Relaxed structures: K2Mg2AsBi

In K2Mg2AsBi, a fraction x of the Bi atoms was replaced by Sb. Every composition used one cell of 12 atoms with 2 of these sites, and the atoms and the lattice relaxed.

K2Mg2AsBi (P4mm), relaxed in HSE06 (our DFT code):
{"group": "P4mm", "cell": {"a": 4.721, "c": 8.152}, "sites": [["As", "1b", 0.5, 0.5, 0.8448], ["Bi", "1a", 0, 0, 0.4511], ["K", "1a", 0, 0, 0.0008], ["K", "1b", 0.5, 0.5, 0.2932], ["Mg", "2c", 0, 0.5, 0.6665]]}

K2Mg2AsBi (P4mm), relaxed in r2SCAN+SOC (our DFT code):
{"group": "P4mm", "cell": {"a": 4.716, "c": 8.123}, "sites": [["As", "1b", 0.5, 0.5, 0.8449], ["Bi", "1a", 0, 0, 0.4504], ["K", "1a", 0, 0, 0.002], ["K", "1b", 0.5, 0.5, 0.292], ["Mg", "2c", 0, 0.5, 0.6667]]}

K2Mg2AsBi (P4mm), relaxed in LDA (CP2K):
{"group": "P4mm", "cell": {"a": 4.633, "c": 7.968}, "sites": [["As", "1b", 0.5, 0.5, 0.8535], ["Bi", "1a", 0, 0, 0.4446], ["K", "1a", 0, 0, 0.0015], ["K", "1b", 0.5, 0.5, 0.2896], ["Mg", "2c", 0, 0.5, 0.6668]]}

K4Mg4As2BiSb (I4mm), relaxed in PBEsol (our DFT code):
{"group": "I4mm", "cell": {"a": 6.604, "c": 16.07}, "sites": [["As", "4b", 0, 0.5, 0.4238], ["Bi", "2a", 0, 0, 0.7225], ["K", "2a", 0, 0, 0.0021], ["K", "2a", 0, 0, 0.4998], ["K", "4b", 0, 0.5, 0.1468], ["Mg", "8c", 0.249, 0.249, 0.3326], ["Sb", "2a", 0, 0, 0.227]]}

K4Mg4As2BiSb (I4mm), relaxed in r2SCAN+SOC (our DFT code):
{"group": "I4mm", "cell": {"a": 6.645, "c": 16.15}, "sites": [["As", "4b", 0, 0.5, 0.4223], ["Bi", "2a", 0, 0, 0.7239], ["K", "2a", 0, 0, 0.0027], ["K", "2a", 0, 0, 0.5003], ["K", "4b", 0, 0.5, 0.1462], ["Mg", "8c", 0.2493, 0.2493, 0.3326], ["Sb", "2a", 0, 0, 0.2286]]}

K4Mg4As2BiSb (I4mm), relaxed in LDA (CP2K):
{"group": "I4mm", "cell": {"a": 6.524, "c": 15.853}, "sites": [["As", "4b", 0, 0.5, 0.4267], ["Bi", "2a", 0, 0, 0.721], ["K", "2a", 0, 0, 0.0024], ["K", "2a", 0, 0, 0.4997], ["K", "4b", 0, 0.5, 0.1446], ["Mg", "8c", 0.2494, 0.2494, 0.333], ["Sb", "2a", 0, 0, 0.2253]]}

K2Mg2AsSb (P4mm), relaxed in HSE06 (our DFT code):
{"group": "P4mm", "cell": {"a": 4.682, "c": 8.062}, "sites": [["As", "1a", 0, 0, 0.8441], ["K", "1a", 0, 0, 0.2943], ["K", "1b", 0.5, 0.5, 0.0034], ["Mg", "2c", 0, 0.5, 0.6633], ["Sb", "1b", 0.5, 0.5, 0.4546]]}

K2Mg2AsSb (P4mm), relaxed in r2SCAN+SOC (our DFT code):
{"group": "P4mm", "cell": {"a": 4.682, "c": 8.03}, "sites": [["As", "1b", 0.5, 0.5, 0.8442], ["K", "1a", 0, 0, 0.0041], ["K", "1b", 0.5, 0.5, 0.2928], ["Mg", "2c", 0, 0.5, 0.6636], ["Sb", "1a", 0, 0, 0.4546]]}
